Computed properties of BePbS2 (Pmc21)

This crystal was modelled from BeZnS2 (Pmc21) by replacing Zn by Pb.

Structure relaxed by HSE06 in our DFT code. Relaxed separately: r2SCAN (our DFT code).

Computing times, on virtual CPUs of a shared AMD EPYC server
Method | k-points | One run
HSE06 (our DFT code) | 7×4×4 | 2.4 min on 2 CPUs
r2SCAN (our DFT code) | 7×4×4 | 47 s on 1 CPU
r2SCAN+SOC (our DFT code) | 7×4×4 | 96 s on 1 CPU
B1WC (VASP) | 4×3×3 | not given
One run is the wall time to compute the 8-atom cell from scratch, at fixed geometry with those k-points, plus any analysis of its bands, orbitals and charges, which differs between methods. Semilocal runs correct the energies, forces and stresses of B1WC (VASP) for a coarse k-mesh, and a single run's time leaves them out.

The cell's proportions changed by 35% as it relaxed. A machine-learned potential finds that this structure, once disturbed, distorts and gains at least 16 meV per atom. Spin-orbit coupling is left out of the properties listed below, though the crystal holds Pb. The formation energy's elemental references include the S8 molecule.

The crystal is orthorhombic (Pmc21). Its primitive cell in JSON:
{"lattice_angstrom": [[3.6498, 0.0, 0.0], [0.0, 8.7775, 0.0], [0.0, 0.0, 5.9247]], "species": ["Be", "Be", "S", "S", "S", "S", "Pb", "Pb"], "fractional": [[0.5, 0.377, 0.5021], [0.5, 0.623, 0.0021], [0.0, 0.2639, 0.5867], [0.0, 0.7361, 0.0867], [0.5, 0.4007, 0.1441], [0.5, 0.5993, 0.6441], [0.0, 0.1948, 0.0283], [0.0, 0.8052, 0.5283]]}

At 0 K, HSE06 finds no imaginary vibration at the zone centre, though PBEsol in our DFT code finds it unstable against strain.

Property | Method and value
Band gap (eV) | HSE06 gives 1.86, r2SCAN gives 1.28
Formation energy (eV/atom) | HSE06 gives −0.740, r2SCAN gives −0.816
Volume per atom (Å³) | HSE06 gives 23.73, r2SCAN gives 23.43
Harmonic-mean electron mass (m_e) | r2SCAN gives 0.560

In HSE06 the gap is indirect. vdW-DF3-opt1 typically makes a semiconductor's gap 1.2 eV too narrow. VdW-DF3-opt1 in the program Quantum ESPRESSO disagrees on the band gap, giving 0.67 eV. PBEsol in our DFT code disagrees on the band gap, giving 0.78 eV.